Computed properties of HfTi2TaO8 (Imm2)

This crystal was built from HfTi2VO8 (Imm2; itself made from TiO2 by substitution) by replacing V by Ta.

How was it computed?
r2SCAN: meta-GGA DFT (VASP), gave the structure
PBEsol: plane-wave DFT (VASP), relaxed for itself
MACE-MPA-0: machine-learned potential, relaxed for itself

Computing times, on virtual CPUs of a shared Intel Xeon server
Method | k-points | One run
r2SCAN (VASP) | 7×7×7 | 4.3 min on 12 CPUs
PBEsol (VASP) | 7×7×7 | 3 min on 6 CPUs
r2SCAN+rVV10 (VASP) | 7×7×7 | 5.6 min on 8 CPUs
HSE06 (VASP) | 4×4×4 | 50 min on 16 CPUs
MACE-MPA-0 | n/a | under 1 s on 1 CPU
One run is the wall time to compute the 12-atom cell from scratch, at fixed geometry with those k-points, plus any analysis of its bands, orbitals and charges, which differs between methods.

r2SCAN tends to overstate a metal's moments. r2SCAN often misses the gap of magnetic compounds like this one. Bulk HfTi2TaO8 was computed with parallel spins. At its relaxed geometry under PBEsol, one antiparallel start ends within 15 meV per magnetic atom, so the true order is left open.

What does the calculation predict?
Property | Method and value
Formation energy (eV/atom) | r2SCAN gives −3.395, PBEsol gives −3.173
Spin moment per atom (μB) | r2SCAN gives 0.08, PBEsol gives 0.08
Volume per atom (Å³) | r2SCAN gives 11.39, PBEsol gives 11.26, MACE-MPA-0 gives 11.62
Bulk modulus (GPa) | MACE-MPA-0 gives 192

It has no band gap in r2SCAN, and the states at the Fermi level are mainly Ti d.

What is known of its stability?
At 0 K, MACE-MPA-0 finds no imaginary vibration at the zone centre.

Where are the atoms?
The crystal is orthorhombic (Imm2). Its primitive cell in POSCAR format:
HfTi2TaO8
1.0
-3.3143 3.3522 3.0755
3.3143 -3.3522 3.0755
3.3143 3.3522 -3.0755
O Ti Ta Hf
8 2 1 1
Direct
0.7583 0.4567 0.6984
0.3105 0.5031 0.8075
0.6956 0.5031 0.1925
0.7583 0.0599 0.3016
0.2392 0.9363 0.697
0.8048 0.9963 0.8085
0.1879 0.9963 0.1915
0.2392 0.5422 0.303
0.0094 0.5094 0.5
0.25 0.25 0
0.7474 0.7474 0
0.4993 0.9993 0.5